Relaxed structures: SnSSe

One point defect at a time was put into a sheet of strained SnSSe: Sn vacancy; Se-on-Sn antisite. The perfect cell has 36 atoms. Its lattice was held, and the atoms relaxed.

A sheet of SnSSe, under +2.4% of biaxial strain in its plane, relaxed in PBEsol (GPAW):
36
Lattice="11.4428 6.6065 0 -11.4428 6.6065 0 0 0 16.0765" pbc="T T F"
S -1.907 1.101 6.54
S 1.907 1.101 6.54
S -7.629 4.404 6.54
S -3.814 4.404 6.54
S 0 4.404 6.54
S 3.814 4.404 6.54
S 7.629 4.404 6.54
S -5.721 7.708 6.54
S -1.907 7.708 6.54
S 1.907 7.708 6.54
S 5.721 7.708 6.54
S 0 11.011 6.54
Sn 0 0 7.961
Sn -5.721 3.303 7.961
Sn -1.907 3.303 7.961
Sn 1.907 3.303 7.961
Sn 5.721 3.303 7.961
Sn -7.629 6.607 7.961
Sn -3.814 6.607 7.961
Sn 0 6.607 7.961
Sn 3.814 6.607 7.961
Sn 7.629 6.607 7.961
Sn -1.907 9.91 7.961
Sn 1.907 9.91 7.961
Se -3.814 2.202 9.534
Se 0 2.202 9.534
Se 3.814 2.202 9.534
Se -9.536 5.505 9.534
Se -5.721 5.505 9.534
Se -1.907 5.505 9.534
Se 1.907 5.505 9.534
Se 5.721 5.505 9.534
Se 9.536 5.505 9.534
Se -3.814 8.809 9.534
Se 0 8.809 9.534
Se 3.814 8.809 9.534

A neutral Sn vacancy in a sheet of SnSSe, under +2.4% of biaxial strain in its plane, 36-atom cell, relaxed in PBEsol (GPAW):
35
Lattice="11.4428 6.6065 0 -11.4428 6.6065 0 0 0 16.0765" pbc="T T F"
S -3.876 4.548 6.32
S -5.473 7.888 6.344
S 5.705 7.926 6.337
S 4.107 4.518 6.355
S 1.97 7.634 6.39
S -1.753 7.718 6.434
S -3.526 11.14 6.448
S 0.138 4.298 6.514
S -7.69 4.602 6.541
S -1.743 1.156 6.6
S 0.151 11.191 6.82
S 1.92 1.132 6.919
Sn -2.055 3.385 7.607
Sn 7.63 6.881 7.58
Sn 2.321 3.418 7.715
Sn -7.338 6.92 7.714
Sn 1.892 9.751 7.739
Sn -3.67 6.674 7.822
Sn -5.433 10.071 7.85
Sn -5.766 3.466 7.857
Sn 0.094 6.524 7.889
Sn 3.925 6.699 7.89
Sn -1.683 9.896 7.853
Se -3.776 2.309 9.397
Se -1.831 5.418 9.404
Se -5.679 5.662 9.419
Se 6.086 5.667 9.416
Se 4.122 2.388 9.468
Se 1.992 5.4 9.459
Se 0.135 8.712 9.523
Se -3.643 8.84 9.472
Se 3.803 9.011 9.469
Se -2.416 11.593 10.181
Se 10.034 7.104 10.619
Se -0.116 11.683 10.887

A neutral Se-on-Sn antisite in a sheet of SnSSe, under +2.4% of biaxial strain in its plane, 36-atom cell, relaxed in PBEsol (GPAW):
36
Lattice="11.4428 6.6065 0 -11.4428 6.6065 0 0 0 16.0765" pbc="T T F"
S -1.997 1.153 6.522
S 1.997 1.153 6.522
S 0 10.907 6.522
S -7.647 4.415 6.554
S -3.847 4.429 6.552
S 0 4.383 6.554
S 3.847 4.429 6.552
S 7.647 4.415 6.554
S -5.683 7.724 6.552
S -1.912 7.666 6.552
S 1.912 7.666 6.552
S 5.683 7.724 6.552
Sn -1.944 3.28 7.929
Sn 1.944 3.28 7.929
Sn -7.63 6.65 7.929
Sn 7.63 6.65 7.929
Sn -1.869 9.889 7.929
Sn 1.869 9.889 7.929
Se 0 0 8.033
Sn -5.745 3.317 7.973
Sn 5.745 3.317 7.973
Sn -3.814 6.607 7.985
Sn 0 6.579 7.973
Sn 3.814 6.607 7.985
Se 0 2.088 9.491
Se -3.84 2.217 9.545
Se 3.84 2.217 9.545
Se -5.772 5.524 9.547
Se -1.898 5.452 9.547
Se 1.898 5.452 9.547
Se 5.772 5.524 9.547
Se -9.635 5.563 9.491
Se 9.635 5.563 9.491
Se -3.773 8.843 9.547
Se 0 8.779 9.545
Se 3.773 8.843 9.547
